Tetragonal W3Nb2 from first principles

W3Nb2 was derived from W3Mo2 (I4/mmm; itself made from W by substitution) by replacing Mo by Nb.

Method
The geometry is from PBEsol (VASP, 450 eV cutoff) under symmetry constraints. Values from the machine-learned potential PET-OMAD-S follow a separate relaxation.

Computing times, on virtual CPUs of a shared server
Method | k-points | One run
PBEsol (VASP) | 12×12×12 | 2.9 min on 1 CPU
LAK (VASP) | 12×12×12 | 2.3 min on 4 CPUs
PET-OMAD-S | n/a | under 1 s on 1 CPU
One run is the wall time to compute the 5-atom cell from scratch, at fixed geometry with those k-points, plus any analysis of its bands, orbitals and charges, which differs between methods.

The plasma energy is the unscreened one, from the bands' slopes on the Fermi surface, which was sampled on a fine grid of its own, and not on the k-mesh. It is not the plasmon's energy, which is shifted by transitions between bands. Among metals that have been measured, Drude fits to optical data mostly come within 10% of such values for simple and noble metals. They are up to about 40% lower for transition metals and their compounds, and lower still for strongly correlated ones. The mean over directions is a root mean square. Spin-orbit coupling can matter with W: in tests on metals with 5d elements, it lowered the plasma energy by 5% typically and 17% at most. The product ρλ of resistivity and mean free path follows from the Fermi surface alone, which was sampled on a fine grid of its own, and not on the k-mesh. It assumes one mean free path λ for all electrons, and gives neither ρ nor λ by itself. The smaller it is, the less resistivity a thin film's or wire's surfaces add. As a guide to real films it is rough: among metals that have been measured, fits to resistivity against thickness match it for some, and are larger for most, at times tenfold. The mean over directions is a harmonic one. Spin-orbit coupling can matter with W: in tests on W and Pt, it raised ρλ by 10 to 25%.

Properties
Property | Method and value
Formation energy (eV/atom) | PBEsol gives −0.054, PET-OMAD-S gives −0.021
Volume per atom (Å³) | PBEsol gives 16.31, PET-OMAD-S gives 16.37
Drude plasma energy (mean over directions), in eV | PBEsol gives 7.32
Resistivity times mean free path, ρλ (mean over directions), in 10⁻¹⁶ Ω m² | PBEsol gives 7.94

It has no band gap in PBEsol, and the states at the Fermi level are mainly W d and Nb d.

Stability
At 0 K, PBEsol finds no imaginary vibration at the zone centre.

Structure
data_W3Nb2
_symmetry_space_group_name_H-M 'I4/mmm'
_symmetry_Int_Tables_number 139
_cell_length_a 3.188
_cell_length_b 3.188
_cell_length_c 16.046
_cell_angle_alpha 90
_cell_angle_beta 90
_cell_angle_gamma 90
loop_
_atom_site_label
_atom_site_fract_x
_atom_site_fract_y
_atom_site_fract_z
Nb1 0 0 0.3022
W1 0 0 0.0975
W2 0 0 0.5